Y2Co17C (C2/m)

The starting structure is Materials Project mp-1216137.

VASP relaxed the atoms and the lattice in PBE, with PBE PAW potentials (C, Co, Y_sv), a 520 eV cutoff, Gaussian smearing of 0.1 eV and 4×4×4 k-points along the computed cell's own vectors. The spins are collinear and spin–orbit coupling is left out, so no moment has an orbital part. An atom's moment is the part within a sphere round it, so the atoms' moments needn't add up to the cell's. In a test, such moments on V to Ni lay typically 0.2 to 0.4 μB from measured ordered moments.

Computing times, on virtual CPUs of a shared server
Method | k-points | Work | Runs | Total CPU time
PBE (VASP) | 4×4×4 | 1 cell of 20 atoms, relaxed | 2 | 78 min
A total includes any relaxation, mostly from another method's geometry, and further runs for band edges, spin states, other properties or references, whose cells and meshes can differ.

The PBE formation energy is against the pure elements, each relaxed by the same method, and has no fitted corrections. In a test on known compounds, such values lay typically 0.05 eV per atom from measured enthalpies, and over 0.18 in one case of ten. It doesn't show whether the crystal is stable against other compounds.

Property | Method and value
Net spin moment of the 20-atom cell | PBE gives 23.31 μB
Formation energy | PBE gives −0.075 eV/atom
Volume | PBE gives 12.27 Å³ per atom

In PBE the state given has parallel spins, and no gap or one of under 0.1 eV. Its spins started with sizes of 2.5 μB on Co. The crystal was relaxed from a start with parallel spins. No other order was tried, so the true one is left open. The relaxation kept the symmetry of the atoms and their starting spins. Any distortions of under 0.02 Å were then averaged out.

The crystal is monoclinic (C2/m). Its 20-atom cell in extended XYZ format, in Å:
20
Lattice="4.7111 -4.2081 0.004 4.7111 4.2081 0.004 -0.9535 0 6.1866" pbc="T T T"
C 4.711 0 0.004
Co 8.426 0 0.617
Co 0.043 0 5.578
Co 3.116 0 0.919
Co 5.055 -2.16 4.025
Co 5.055 2.16 4.025
Co 5.353 0 5.275
Co 3.414 2.16 2.169
Co 3.414 -2.16 2.169
Co 4.711 -1.835 0.004
Co 7.393 -1.194 4.417
Co 1.076 -1.194 1.777
Co 1.076 1.194 1.777
Co 7.393 1.194 4.417
Co 4.711 1.835 0.004
Co -0.477 0 3.093
Co 2.356 -2.104 0.002
Co 2.356 2.104 0.002
Y 5.875 0 2.196
Y 2.594 0 3.998

Spin moments in μB, in the same order of atoms:
PBE: −0.07 1.66 1.66 0.92 1.53 1.53 0.92 1.53 1.53 1.13 1.54 1.54 1.54 1.54 1.13 1.52 1.63 1.63 −0.28 −0.28